Relaxed structures: Ag2SiTeO6

In Ag2SiTeO6, one Si atom in 4 was replaced by Ge or Bi. All runs used one cell of 40 atoms, in which the atoms and the lattice relaxed.

Ge substituting for Si in Ag2SiTeO6 (R3), 1 in 4, relaxed in LDA (VASP):
{"group": "R3", "cell": {"a": 9.999, "c": 16.548}, "sites": [["Ag", "3a", 0, 0, 0.1434], ["Ag", "3a", 0, 0, 0.8554], ["Ag", "9b", 0.002, 0.4995, 0.1419], ["Ag", "9b", 0.0045, 0.5068, 0.8567], ["Ge", "3a", 0, 0, 0.6614], ["O", "9b", 0.01, 0.1944, 0.9377], ["O", "9b", 0.011, 0.6978, 0.9382], ["O", "9b", 0.0122, 0.3148, 0.063], ["O", "9b", 0.0151, 0.8178, 0.0639], ["O", "9b", 0.0218, 0.8598, 0.7319], ["O", "9b", 0.028, 0.1699, 0.599], ["O", "9b", 0.1745, 0.0286, 0.2711], ["O", "9b", 0.1796, 0.1467, 0.3974], ["Si", "9b", 0.1658, 0.3339, 0.9979], ["Te", "3a", 0, 0, 0.3366], ["Te", "9b", 0.1683, 0.83, 0.6692]]}

Bi substituting for Si in Ag2SiTeO6 (R3), 1 in 4, spin-polarized, relaxed in LDA (VASP):
{"group": "R3", "cell": {"a": 10.276, "c": 15.955}, "sites": [["Ag", "3a", 0, 0, 0.142], ["Ag", "3a", 0, 0, 0.8511], ["Ag", "9b", 0.0191, 0.5172, 0.8682], ["Ag", "9b", 0.1692, 0.8026, 0.4645], ["Bi", "3a", 0, 0, 0.6175], ["O", "9b", 0.0119, 0.8086, 0.075], ["O", "9b", 0.0136, 0.6993, 0.943], ["O", "9b", 0.0163, 0.3162, 0.0657], ["O", "9b", 0.0268, 0.1815, 0.9465], ["O", "9b", 0.0426, 0.8717, 0.7224], ["O", "9b", 0.0572, 0.2356, 0.5722], ["O", "9b", 0.1739, 0.0364, 0.2761], ["O", "9b", 0.1772, 0.1467, 0.4077], ["Si", "9b", 0.164, 0.828, 0.0056], ["Te", "3a", 0, 0, 0.3448], ["Te", "9b", 0.1736, 0.3558, 0.668]]}
